Computed properties of Ba3TaS6 (C2/m)

Ba3TaS6 was derived from Ba3TaO6 (C2/m) by replacing O by S.

r2SCAN: meta-GGA DFT (VASP), gave the structure
PBEsol: plane-wave DFT (VASP), relaxed for itself
MACE-MPA-0: machine-learned potential, relaxed for itself

Computing times, on virtual CPUs of a shared Intel Xeon server
Method | k-points | One run
r2SCAN (VASP) | 6×6×5 | not given
r2SCAN (GPAW) | 6×6×5 | 11 min on 8 CPUs
PBEsol (VASP) | 6×6×5 | not given
TM (VASP) | 6×6×5 | not given
MACE-MPA-0 | n/a | under 1 s on 1 CPU
One run is the wall time to compute the 10-atom cell from scratch, at fixed geometry with those k-points, plus any analysis of its bands, orbitals and charges, which differs between methods.

A machine-learned potential finds that this structure, once disturbed, distorts and gains at least 111 meV per atom. The formation energy's elemental references include the S8 molecule. The density of states is a broadened average over interpolated bands, and can be 20% or more from the value at the Fermi level itself.

Method | Formation energy (eV/atom) | Volume per atom (Å³) | Bulk modulus (GPa) | Density of states at E_F (states/eV per atom)
r2SCAN | −1.732 | 28.96 | n/a | 1.16
PBEsol | −1.513 | 27.32 | n/a | 0.85
MACE-MPA-0 | −1.502 | 30.49 | 42 | n/a

It has no band gap in r2SCAN, and the states at the Fermi level are mainly S p. The hybrid HSE06 in the program VASP has no result, as it failed a test of convergence.

At 0 K, MACE-MPA-0 finds it unstable, with imaginary vibration at the zone centre (down to 35i cm⁻¹).

Monoclinic, C2/m (No. 12), with a = 12.274 Å, b = 7.196 Å, c = 7.684 Å, β = 121.4°
S 4i (0.2890, 0, 0.183), 8j (0.0669, 0.264, 0.348)
Ba 2a (0, 0, 0), 4i (0.2323, 0, 0.718)
Ta 2d (0, 1/2, 1/2)